Relaxed structures: UCo3

In UCo3, one Co atom in 27 (site 1 of 3) was replaced by Fe, Ni or Rh. All runs used one cell of 36 atoms, in which the atoms and the lattice relaxed.

UCo3 (C2/m), relaxed in r2SCAN:
{"group": "C2/m", "cell": {"a": 8.192, "b": 4.73, "c": 8.407, "beta": 108.97}, "sites": [["Co", "2d", 0, 0.5, 0.5], ["Co", "4i", 0.083, 0.5, 0.2468], ["Co", "4i", 0.1663, 0.5, 0.999], ["Co", "8j", 0.168, 0.249, 0.7533], ["U", "2a", 0, 0, 0], ["U", "4i", 0.1402, 0, 0.4206]]}

UCo3 (C2/m), relaxed in PBEsol:
{"group": "C2/m", "cell": {"a": 8.16, "b": 4.712, "c": 8.36, "beta": 109.0}, "sites": [["Co", "2d", 0, 0.5, 0.5], ["Co", "4i", 0.0832, 0.5, 0.2475], ["Co", "4i", 0.1664, 0.5, 0.9992], ["Co", "8j", 0.1678, 0.2491, 0.7526], ["U", "2a", 0, 0, 0], ["U", "4i", 0.1404, 0, 0.4212]]}

UCo3 (C2/m), relaxed in r2SCAN+rVV10:
{"group": "C2/m", "cell": {"a": 8.165, "b": 4.714, "c": 8.373, "beta": 108.98}, "sites": [["Co", "2d", 0, 0.5, 0.5], ["Co", "4i", 0.083, 0.5, 0.2468], ["Co", "4i", 0.1663, 0.5, 0.999], ["Co", "8j", 0.168, 0.249, 0.7532], ["U", "2a", 0, 0, 0], ["U", "4i", 0.1403, 0, 0.421]]}

Fe substituting for Co (site 1 of 3) in UCo3 (C2/m), 1 in 27, relaxed in r2SCAN:
{"group": "C2/m", "cell": {"a": 8.182, "b": 14.173, "c": 8.423, "beta": 108.89}, "sites": [["Co", "4h", 0, 0.3332, 0.5], ["Co", "4i", 0.0821, 0, 0.2447], ["Co", "4i", 0.1683, 0, 0.9993], ["Co", "8j", 0.0831, 0.3331, 0.2471], ["Co", "8j", 0.1654, 0.3326, 0.9983], ["Co", "8j", 0.1677, 0.417, 0.7531], ["Co", "8j", 0.1682, 0.2496, 0.7529], ["Co", "8j", 0.1689, 0.0837, 0.7548], ["Fe", "2c", 0, 0, 0.5], ["U", "2b", 0, 0.5, 0], ["U", "4g", 0, 0.1664, 0], ["U", "4i", 0.143, 0.5, 0.4216], ["U", "8j", 0.139, 0.1654, 0.4208]]}

Fe substituting for Co (site 1 of 3) in UCo3 (C2/m), 1 in 27, relaxed in PBEsol:
{"group": "C2/m", "cell": {"a": 8.151, "b": 14.12, "c": 8.376, "beta": 108.94}, "sites": [["Co", "4h", 0, 0.3333, 0.5], ["Co", "4i", 0.0823, 0, 0.2455], ["Co", "4i", 0.1685, 0, 0.9996], ["Co", "8j", 0.0835, 0.3331, 0.2481], ["Co", "8j", 0.1653, 0.3325, 0.9987], ["Co", "8j", 0.1675, 0.4169, 0.7524], ["Co", "8j", 0.1677, 0.2496, 0.7521], ["Co", "8j", 0.1685, 0.0836, 0.7539], ["Fe", "2c", 0, 0, 0.5], ["U", "2b", 0, 0.5, 0], ["U", "4g", 0, 0.1662, 0], ["U", "4i", 0.1428, 0.5, 0.4223], ["U", "8j", 0.1395, 0.1657, 0.4215]]}

Fe substituting for Co (site 1 of 3) in UCo3 (C2/m), 1 in 27, relaxed in r2SCAN+rVV10:
{"group": "C2/m", "cell": {"a": 8.155, "b": 14.126, "c": 8.389, "beta": 108.89}, "sites": [["Co", "4h", 0, 0.3332, 0.5], ["Co", "4i", 0.082, 0, 0.2447], ["Co", "4i", 0.1684, 0, 0.9995], ["Co", "8j", 0.0832, 0.3331, 0.2473], ["Co", "8j", 0.1655, 0.3326, 0.9984], ["Co", "8j", 0.1677, 0.417, 0.7529], ["Co", "8j", 0.1681, 0.2496, 0.7527], ["Co", "8j", 0.1689, 0.0837, 0.7547], ["Fe", "2c", 0, 0, 0.5], ["U", "2b", 0, 0.5, 0], ["U", "4g", 0, 0.1663, 0], ["U", "4i", 0.1431, 0.5, 0.4221], ["U", "8j", 0.1392, 0.1654, 0.4213]]}

Ni substituting for Co (site 1 of 3) in UCo3 (C2/m), 1 in 27, relaxed in r2SCAN:
{"group": "C2/m", "cell": {"a": 8.204, "b": 14.211, "c": 8.397, "beta": 109.02}, "sites": [["Co", "4h", 0, 0.3333, 0.5], ["Co", "4i", 0.0833, 0, 0.2477], ["Co", "4i", 0.1648, 0, 0.9989], ["Co", "8j", 0.0827, 0.3337, 0.2461], ["Co", "8j", 0.1672, 0.334, 0.9994], ["Co", "8j", 0.1677, 0.0836, 0.753], ["Co", "8j", 0.1678, 0.2495, 0.754], ["Co", "8j", 0.1687, 0.4169, 0.7535], ["Ni", "2c", 0, 0, 0.5], ["U", "2b", 0, 0.5, 0], ["U", "4g", 0, 0.167, 0], ["U", "4i", 0.1361, 0.5, 0.4188], ["U", "8j", 0.1416, 0.1684, 0.4194]]}

Ni substituting for Co (site 1 of 3) in UCo3 (C2/m), 1 in 27, relaxed in PBEsol:
{"group": "C2/m", "cell": {"a": 8.175, "b": 14.16, "c": 8.348, "beta": 109.07}, "sites": [["Co", "4h", 0, 0.3333, 0.5], ["Co", "4i", 0.0837, 0, 0.2484], ["Co", "4i", 0.1649, 0, 0.9992], ["Co", "8j", 0.083, 0.3336, 0.247], ["Co", "8j", 0.1671, 0.334, 0.9997], ["Co", "8j", 0.1675, 0.0837, 0.7523], ["Co", "8j", 0.1676, 0.2496, 0.7531], ["Co", "8j", 0.1683, 0.4169, 0.7527], ["Ni", "2c", 0, 0, 0.5], ["U", "2b", 0, 0.5, 0], ["U", "4g", 0, 0.1671, 0], ["U", "4i", 0.1369, 0.5, 0.4194], ["U", "8j", 0.1415, 0.1681, 0.4199]]}

Ni substituting for Co (site 1 of 3) in UCo3 (C2/m), 1 in 27, relaxed in r2SCAN+rVV10:
{"group": "C2/m", "cell": {"a": 8.178, "b": 14.166, "c": 8.361, "beta": 109.04}, "sites": [["Co", "4h", 0, 0.3333, 0.5], ["Co", "4i", 0.0833, 0, 0.2478], ["Co", "4i", 0.1649, 0, 0.999], ["Co", "8j", 0.0828, 0.3337, 0.2463], ["Co", "8j", 0.1672, 0.3341, 0.9995], ["Co", "8j", 0.1677, 0.0836, 0.7528], ["Co", "8j", 0.1678, 0.2496, 0.7538], ["Co", "8j", 0.1686, 0.4169, 0.7532], ["Ni", "2c", 0, 0, 0.5], ["U", "2b", 0, 0.5, 0], ["U", "4g", 0, 0.167, 0], ["U", "4i", 0.1364, 0.5, 0.4193], ["U", "8j", 0.1416, 0.1683, 0.4198]]}

Rh substituting for Co (site 1 of 3) in UCo3 (C2/m), 1 in 27, relaxed in r2SCAN:
{"group": "C2/m", "cell": {"a": 8.214, "b": 14.23, "c": 8.459, "beta": 108.87}, "sites": [["Co", "4h", 0, 0.3326, 0.5], ["Co", "4i", 0.08, 0, 0.2374], ["Co", "4i", 0.1722, 0, 0.001], ["Co", "8j", 0.0834, 0.3336, 0.2471], ["Co", "8j", 0.164, 0.3315, 0.9975], ["Co", "8j", 0.1669, 0.2489, 0.7533], ["Co", "8j", 0.1686, 0.4164, 0.7523], ["Co", "8j", 0.1724, 0.0842, 0.7616], ["Rh", "2c", 0, 0, 0.5], ["U", "2b", 0, 0.5, 0], ["U", "4g", 0, 0.1653, 0], ["U", "4i", 0.1323, 0.5, 0.4199], ["U", "8j", 0.1431, 0.1703, 0.4181]]}

Rh substituting for Co (site 1 of 3) in UCo3 (C2/m), 1 in 27, relaxed in PBEsol:
{"group": "C2/m", "cell": {"a": 8.187, "b": 14.18, "c": 8.406, "beta": 108.97}, "sites": [["Co", "4h", 0, 0.3328, 0.5], ["Co", "4i", 0.0807, 0, 0.2384], ["Co", "4i", 0.1725, 0, 0.001], ["Co", "8j", 0.0838, 0.3334, 0.2483], ["Co", "8j", 0.1632, 0.3311, 0.998], ["Co", "8j", 0.1666, 0.2491, 0.7525], ["Co", "8j", 0.168, 0.4164, 0.7521], ["Co", "8j", 0.1721, 0.0843, 0.7605], ["Rh", "2c", 0, 0, 0.5], ["U", "2b", 0, 0.5, 0], ["U", "4g", 0, 0.165, 0], ["U", "4i", 0.1336, 0.5, 0.4208], ["U", "8j", 0.143, 0.1698, 0.4189]]}

Rh substituting for Co (site 1 of 3) in UCo3 (C2/m), 1 in 27, relaxed in r2SCAN+rVV10:
{"group": "C2/m", "cell": {"a": 8.188, "b": 14.185, "c": 8.422, "beta": 108.89}, "sites": [["Co", "4h", 0, 0.3327, 0.5], ["Co", "4i", 0.08, 0, 0.2375], ["Co", "4i", 0.1724, 0, 0.0011], ["Co", "8j", 0.0834, 0.3336, 0.2473], ["Co", "8j", 0.1641, 0.3314, 0.9976], ["Co", "8j", 0.1668, 0.2489, 0.753], ["Co", "8j", 0.1686, 0.4164, 0.7521], ["Co", "8j", 0.1724, 0.0842, 0.7613], ["Rh", "2c", 0, 0, 0.5], ["U", "2b", 0, 0.5, 0], ["U", "4g", 0, 0.1653, 0], ["U", "4i", 0.1327, 0.5, 0.4203], ["U", "8j", 0.1431, 0.1702, 0.4186]]}
